Relaxed structures: ZrNiGe

In ZrNiGe, every Ni atom was replaced by Cu, Ir or Pt. Each began in the structure of ZrNiGe, and the atoms and the lattice relaxed within its symmetry.

ZrNiGe (P-62m), relaxed in PBEsol:
{"group": "P-62m", "cell": {"a": 6.445, "c": 3.815}, "sites": [["Ge", "1a", 0, 0, 0], ["Ge", "2d", "1/3", "2/3", 0.5], ["Ni", "3g", 0, 0.7539, 0.5], ["Zr", "3f", 0, 0.4181, 0]]}

ZrCuGe (P-62m), relaxed in PBEsol:
{"group": "P-62m", "cell": {"a": 6.5, "c": 3.898}, "sites": [["Cu", "3g", 0, 0.758, 0.5], ["Ge", "1a", 0, 0, 0], ["Ge", "2d", "1/3", "2/3", 0.5], ["Zr", "3f", 0, 0.4183, 0]]}

ZrIrGe (P-62m), relaxed in PBEsol:
{"group": "P-62m", "cell": {"a": 6.533, "c": 3.991}, "sites": [["Ge", "1a", 0, 0, 0], ["Ge", "2d", "1/3", "2/3", 0.5], ["Ir", "3g", 0, 0.7551, 0.5], ["Zr", "3f", 0, 0.4238, 0]]}

ZrPtGe (P-62m), relaxed in PBEsol:
{"group": "P-62m", "cell": {"a": 6.702, "c": 3.902}, "sites": [["Ge", "1a", 0, 0, 0], ["Ge", "2d", "1/3", "2/3", 0.5], ["Pt", "3g", 0, 0.742, 0.5], ["Zr", "3f", 0, 0.4129, 0]]}

ZrPtGe (P-62m), held on the lattice of ZrNiGe, relaxed in r2SCAN:
{"group": "P-62m", "cell": {"a": 6.493, "c": 3.84}, "sites": [["Ge", "1a", 0, 0, 0], ["Ge", "2d", "1/3", "2/3", 0.5], ["Pt", "3g", 0, 0.7439, 0.5], ["Zr", "3f", 0, 0.414, 0]]}

ZrPtGe (P-62m), held on the lattice of ZrNiGe, relaxed in PBEsol:
{"group": "P-62m", "cell": {"a": 6.445, "c": 3.815}, "sites": [["Ge", "1a", 0, 0, 0], ["Ge", "2d", "1/3", "2/3", 0.5], ["Pt", "3g", 0, 0.7452, 0.5], ["Zr", "3f", 0, 0.4145, 0]]}
